Crystal record: NiRu3Si8 (Pm-3m)

NiRu3Si8 was modelled from CoSi2 (Fm-3m) by replacing Co by Ni, then replacing 75% of the Ni by Ru in an ordered pattern.

The geometry is from PBEsol (420 eV cutoff) under symmetry constraints. Single-point runs followed with r2SCAN. Values from the machine-learned potential PET-OMat-S follow a separate relaxation.

Computing times, on virtual CPUs of a shared Intel Xeon (Granite Rapids) server
Method | k-points | One run
PBEsol | 7×7×7 | 38 s on 1 CPU
r2SCAN | 7×7×7 | 33 s on 1 CPU
PET-OMat-S | n/a | under 1 s on 1 CPU
One run is the wall time to compute the 12-atom cell from scratch, at fixed geometry with those k-points, plus any analysis of its bands, orbitals and charges, which differs between methods.

The density of states is a broadened average over interpolated bands, and can be 20% or more from the value at the Fermi level itself. PBEsol: This metal's shear constants change too much with the k-mesh or smearing to give. The properties listed below are for a state with no moment on Ni.

Cubic, Pm-3m (No. 221), with a = 5.559 Å
Si 8g (0.260, 0.260, 0.260)
Ru 3d (0, 0, 1/2)
Ni 1b (1/2, 1/2, 1/2)

Formation energy (eV/atom): PBEsol gives −0.378, PET-OMat-S gives −0.322
Volume per atom (Å³): PBEsol gives 14.32, PET-OMat-S gives 14.82
Bulk modulus (GPa): PBEsol gives 173, PET-OMat-S gives 160
Density of states within 0.4 eV of E_F (states/eV per atom): PBEsol gives 0.46, r2SCAN gives 0.41

It has no band gap in PBEsol, and the states at the Fermi level are mainly Si p and Ru d.

At 0 K, PBEsol finds it unstable, with imaginary vibration at the zone centre (down to 75i cm⁻¹).